Orthorhombic TaW3CN3 from first principles

This crystal was modelled from VW3CN3 (Pmm2; itself made from WN by substitution) by replacing V by Ta.

r2SCAN: meta-GGA DFT (our DFT code), gave the structure
HSE06: hybrid DFT (our DFT code), relaxed for itself

Computing times, on virtual CPUs of a shared AMD EPYC server
Method | k-points | One run
r2SCAN (our DFT code) | 13×13×4 | 80 s on 1 CPU
r2SCAN-L (VASP) | 13×13×4 | not given
r2SCAN+SOC (our DFT code) | 13×13×4 | 1.9 min on 2 CPUs
HSE06 (our DFT code) | 11×11×3 | 52 s on 4 CPUs
One run is the wall time to compute the 8-atom cell from scratch, at fixed geometry with those k-points, plus any analysis of its bands, orbitals and charges, which differs between methods.

The formation energy's elemental references include diamond-cubic C. The resistivity is only the part that phonons cause in a perfect, ordered crystal, by the Boltzmann equation with harmonic phonons and no thermal expansion. In tests, half of 74 compounds measured 1.1 to 2 times r2SCAN's value, or 1.2 to 2.1 times PBEsol's, in part from their defects. A quarter measured more, carbides often several times as much, and a few about a third less than was computed. Spin-orbit coupling is left out, and can matter with Ta or W: in tests with Ta, W, Re, Ir and Pt, leaving it out put the resistivity 4 to 36% low. The mean over directions is the inverse of the mean conductivity, and is near a polycrystal's value. HSE06 tends to make a metal's bands too wide and its moments too large, so a GGA is often nearer to measurement.

The crystal is orthorhombic (Pmm2). Its primitive cell in POSCAR format:
TaW3CN3
1.0
2.9 0 0
0 2.8523 0
0 0 10.0289
C N Ta W
1 3 1 3
Direct
0.5 0 0.5836
0.5 0 0.0847
0 0 0.3322
0 0 0.8325
0 0.5 0.0003
0.5 0.5 0.2513
0 0.5 0.5009
0.5 0.5 0.7479

At 0 K, r2SCAN finds no imaginary vibration in a supercell of 400 atoms.

Property | r2SCAN | HSE06
Formation energy (eV/atom) | −0.516 | −0.429
Volume per atom (Å³) | 10.37 | 10.24
Resistivity from phonons at 300 K (mean over directions), in μΩ cm | 28.7 | n/a

It has no band gap in r2SCAN, and the states at the Fermi level are mainly W d. It has none in HSE06 either. Local-orbital LDA in the program SIESTA disagrees on the formation energy, giving −0.939 eV/atom. LDA in the program VASP disagrees on the formation energy, giving −0.762 eV/atom.